Relaxed structures: InSb

In InSb, one In atom in 12 (site 1 of 2) was replaced by Si, Ti or Hf. All runs used one cell of 24 atoms, in which the atoms and the lattice relaxed.

Si substituting for In (site 1 of 2) in InSb (Cmcm), 1 in 12, relaxed in PBEsol (doubtful: the cells may differ in a second way, such as a distortion that only some of them made, so their differences needn't come from the stated change):
24
Lattice="6.003 -0.0123 0 0.0125 -6.0029 0 -3.0078 3.0076 -18.2696" pbc="T T T"
Sb 3.003 -3.007 -17.05
In 0.004 -3.012 -16.7
Sb 0.008 -0.009 -16.661
In 3.01 -0.008 -16.699
In 2.999 -3.012 -14.037
Sb -0.002 -3.006 -13.706
Sb 2.993 -0.01 -13.705
In -0.008 -0.005 -13.373
In 0.015 -3.003 -10.711
Sb 3.016 -3.017 -10.749
In 2.999 -0.016 -10.711
Sb -0.004 0 -10.36
Sb 2.989 -2.99 -7.886
In -0.013 -2.966 -7.558
In 2.965 0.012 -7.557
Sb -0.05 0.049 -7.314
In 3.105 -3.109 -4.57
Sb 0.071 -2.876 -4.57
Si 0.165 -0.169 -4.57
Sb 2.87 -0.075 -4.57
Sb -0.05 0.049 -1.827
In -0.013 -2.966 -1.583
In 2.965 0.012 -1.583
Sb 2.989 -2.99 -1.255

Si substituting for In (site 1 of 2) in InSb (Cmcm), 1 in 12, relaxed in r2SCAN (doubtful: the cells may differ in a second way, such as a distortion that only some of them made, so their differences needn't come from the stated change):
24
Lattice="6.0702 -0.0192 0 0.0194 -6.0703 0 -3.0448 3.0447 -18.4889" pbc="T T T"
Sb 3.031 -3.034 -17.236
In -0.003 -3.032 -16.884
Sb -0.007 0.003 -16.947
In 3.028 -0.001 -16.885
In 3.039 -3.043 -14.207
Sb 0.003 -3.033 -13.869
Sb 3.029 -0.007 -13.87
In -0.005 0.001 -13.533
In 0.003 -3.026 -10.855
In 3.023 -0.006 -10.855
Sb 3.038 -3.042 -10.793
Sb -0.014 0.011 -10.503
Sb 3.031 -3.036 -7.958
In -0.002 -3.03 -7.617
In 3.026 -0.003 -7.616
Sb -0.033 0.029 -7.415
In 3.13 -3.135 -4.625
Sb 0.053 -2.874 -4.625
Si 0.21 -0.216 -4.625
Sb 2.867 -0.058 -4.625
Sb -0.033 0.029 -1.836
In -0.002 -3.03 -1.634
In 3.026 -0.003 -1.634
Sb 3.031 -3.036 -1.293

Si substituting for In (site 1 of 2) in InSb (Cmcm), 1 in 12, relaxed in HSE06 (doubtful: the cells may differ in a second way, such as a distortion that only some of them made, so their differences needn't come from the stated change):
24
Lattice="6.0406 -0.0211 0 0.0213 -6.0406 0 -3.031 3.0309 -18.5501" pbc="T T T"
Sb 3.023 -3.026 -17.366
Sb 0.001 -0.006 -16.974
In 0.006 -3.028 -16.923
In 3.022 -0.01 -16.922
In 3.025 -3.023 -14.352
Sb 0.004 -3.012 -13.916
Sb 3.013 -0.002 -13.916
In -0.006 0.008 -13.479
In 0.012 -3.019 -10.909
Sb 3.032 -3.037 -10.857
In 3.016 -0.019 -10.908
Sb -0.008 0.005 -10.466
Sb 3.007 -3.008 -8.039
In -0.012 -2.987 -7.64
In 2.983 0.009 -7.638
Sb -0.059 0.055 -7.366
In 3.159 -3.173 -4.641
Sb 0.091 -2.87 -4.641
Si 0.219 -0.228 -4.641
Sb 2.86 -0.103 -4.641
Sb -0.059 0.055 -1.915
In -0.012 -2.987 -1.641
In 2.983 0.009 -1.643
Sb 3.007 -3.008 -1.242

Ti substituting for In (site 1 of 2) in InSb (Cmcm), 1 in 12, relaxed in PBEsol:
24
Lattice="5.9853 0 0 0 -6.133 0 -2.9927 3.0665 -17.3381" pbc="T T T"
Sb 2.993 -2.46 -16.219
Sb 0 0.569 -16.043
In 2.993 0.615 -15.861
In 0 -2.459 -15.834
In 2.993 -3.278 -13.065
Sb 0 -3.292 -13.014
Sb 2.993 -0.226 -12.993
In 0 -0.211 -12.942
In 2.993 0.607 -10.173
In 0 -2.451 -10.146
Sb 2.993 -2.497 -9.964
Sb 0 0.607 -9.789
Sb 2.993 -3.641 -7.252
In 2.993 -0.557 -7.189
In 0 -3.981 -7.05
Sb 0 -0.872 -6.995
Sb 0 -2.648 -4.335
In 2.993 -2.435 -4.335
Ti 0 0.3 -4.335
Sb 2.993 0.561 -4.335
Sb 0 -0.872 -1.674
In 0 -3.981 -1.619
In 2.993 -0.557 -1.48
Sb 2.993 -3.641 -1.417

Ti substituting for In (site 1 of 2) in InSb (Cmcm), 1 in 12, relaxed in r2SCAN (doubtful: the reference from which the result counts may be unsound):
24
Lattice="6.049 0 0 0 -6.1308 0 -3.0245 3.0654 -17.9447" pbc="T T T"
Sb 3.024 -2.7 -16.832
Sb 0 0.318 -16.58
In 0 -2.733 -16.489
In 3.024 0.369 -16.365
In 3.024 -2.842 -13.678
Sb 0 -2.849 -13.529
Sb 3.024 0.216 -13.388
In 0 0.224 -13.239
In 0 -2.697 -10.552
In 3.024 0.332 -10.428
Sb 3.024 -2.747 -10.337
Sb 0 0.365 -10.086
Sb 3.024 -3.565 -7.572
In 0 -3.889 -7.329
In 3.024 -0.501 -7.339
Sb 0 -0.811 -7.14
Sb 0 -2.661 -4.486
In 3.024 -2.638 -4.486
Ti 0 0.368 -4.486
Sb 3.024 0.423 -4.486
Sb 0 -0.811 -1.832
In 0 -3.889 -1.644
In 3.024 -0.501 -1.634
Sb 3.024 -3.565 -1.401

Ti substituting for In (site 1 of 2) in InSb (Cmcm), 1 in 12, relaxed in HSE06:
24
Lattice="6.0108 0 0 0 -6.1755 0 -3.0054 3.0877 -17.611" pbc="T T T"
Sb 3.005 -2.511 -16.542
Sb 0 0.537 -16.347
In 0 -2.501 -16.095
In 3.005 0.576 -16.098
In 3.005 -3.132 -13.323
Sb 0 -3.154 -13.237
Sb 3.005 -0.067 -13.179
In 0 -0.044 -13.094
In 0 -2.512 -10.318
In 3.005 0.587 -10.322
Sb 3.005 -2.55 -10.069
Sb 0 0.577 -9.875
Sb 3.005 -3.67 -7.399
In 3.005 -0.564 -7.267
In 0 -4.047 -7.093
Sb 0 -0.903 -7.08
Sb 0 -2.658 -4.403
In 3.005 -2.596 -4.403
Ti 0 0.315 -4.403
Sb 3.005 0.448 -4.403
In 0 -4.047 -1.712
Sb 0 -0.903 -1.726
In 3.005 -0.564 -1.539
Sb 3.005 -3.67 -1.407

Hf substituting for In (site 1 of 2) in InSb (Cmcm), 1 in 12, relaxed in PBEsol:
24
Lattice="6.0019 0 0 0 -6.135 0 -3.0009 3.0675 -17.4277" pbc="T T T"
Sb 3.001 -2.465 -16.289
Sb 0 0.556 -16.122
In 0 -2.473 -15.915
In 3.001 0.611 -15.892
Sb 0 -3.335 -13.1
In 3.001 -3.316 -13.113
Sb 3.001 -0.267 -13.042
In 0 -0.248 -13.028
In 0 -2.456 -10.25
In 3.001 0.594 -10.227
Sb 3.001 -2.511 -10.019
Sb 0 0.603 -9.853
Sb 3.001 -3.611 -7.298
In 3.001 -0.525 -7.226
In 0 -3.958 -7.135
Sb 0 -0.88 -7.097
Sb 0 -2.682 -4.357
In 3.001 -2.394 -4.357
Hf 0 0.319 -4.357
Sb 3.001 0.602 -4.357
In 0 -3.958 -1.579
Sb 0 -0.88 -1.617
In 3.001 -0.525 -1.487
Sb 3.001 -3.611 -1.416

Hf substituting for In (site 1 of 2) in InSb (Cmcm), 1 in 12, relaxed in r2SCAN (doubtful: the reference from which the result counts may be unsound):
24
Lattice="6.07 0 0 0 -6.15 0 -3.035 3.075 -17.9507" pbc="T T T"
Sb 3.035 -2.64 -16.826
Sb 0 0.385 -16.608
In 0 -2.672 -16.469
In 3.035 0.435 -16.345
In 3.035 -2.961 -13.598
Sb 0 -2.969 -13.536
Sb 3.035 0.106 -13.39
In 0 0.114 -13.328
In 0 -2.64 -10.581
In 3.035 0.403 -10.457
Sb 3.035 -2.69 -10.318
Sb 0 0.435 -10.101
Sb 3.035 -3.588 -7.566
In 0 -3.885 -7.374
In 3.035 -0.512 -7.372
Sb 0 -0.824 -7.258
Sb 0 -2.7 -4.488
In 3.035 -2.647 -4.488
Hf 0 0.347 -4.488
Sb 3.035 0.409 -4.488
Sb 0 -0.824 -1.718
In 0 -3.885 -1.601
In 3.035 -0.512 -1.604
Sb 3.035 -3.588 -1.409

Hf substituting for In (site 1 of 2) in InSb (Cmcm), 1 in 12, relaxed in HSE06:
24
Lattice="6.0421 0 0 0 -6.1587 0 -3.021 3.0794 -17.7716" pbc="T T T"
Sb 3.021 -2.526 -16.678
Sb 0 0.511 -16.484
In 0 -2.531 -16.222
In 3.021 0.559 -16.173
Sb 0 -3.247 -13.371
In 3.021 -3.22 -13.375
Sb 3.021 -0.168 -13.286
In 0 -0.14 -13.282
In 0 -2.52 -10.485
In 3.021 0.549 -10.435
Sb 3.021 -2.568 -10.174
Sb 0 0.553 -9.979
Sb 3.021 -3.619 -7.481
In 0 -3.924 -7.277
In 3.021 -0.52 -7.323
Sb 0 -0.852 -7.236
Sb 0 -2.687 -4.443
In 3.021 -2.519 -4.443
Hf 0 0.317 -4.443
Sb 3.021 0.512 -4.443
Sb 0 -0.852 -1.65
In 0 -3.924 -1.609
In 3.021 -0.52 -1.563
Sb 3.021 -3.619 -1.405

Hf substituting for In (site 1 of 2) in InSb (Cmcm), 1 in 12, relaxed in HSE12:
24
Lattice="6.0295 0 0 0 -6.1454 0 -3.0148 3.0727 -17.7656" pbc="T T T"
Sb 3.015 -2.518 -16.68
Sb 0 0.508 -16.485
In 0 -2.529 -16.214
In 3.015 0.56 -16.16
Sb 0 -3.236 -13.368
In 3.015 -3.207 -13.366
Sb 3.015 -0.163 -13.281
In 0 -0.134 -13.283
In 0 -2.513 -10.488
In 3.015 0.544 -10.435
Sb 3.015 -2.565 -10.164
Sb 0 0.554 -9.969
Sb 3.015 -3.613 -7.484
In 0 -3.91 -7.274
In 3.015 -0.52 -7.315
Sb 0 -0.847 -7.241
Sb 0 -2.682 -4.441
In 3.015 -2.527 -4.441
Hf 0 0.316 -4.441
Sb 3.015 0.499 -4.441
In 0 -3.91 -1.609
Sb 0 -0.847 -1.642
In 3.015 -0.52 -1.568
Sb 3.015 -3.613 -1.399
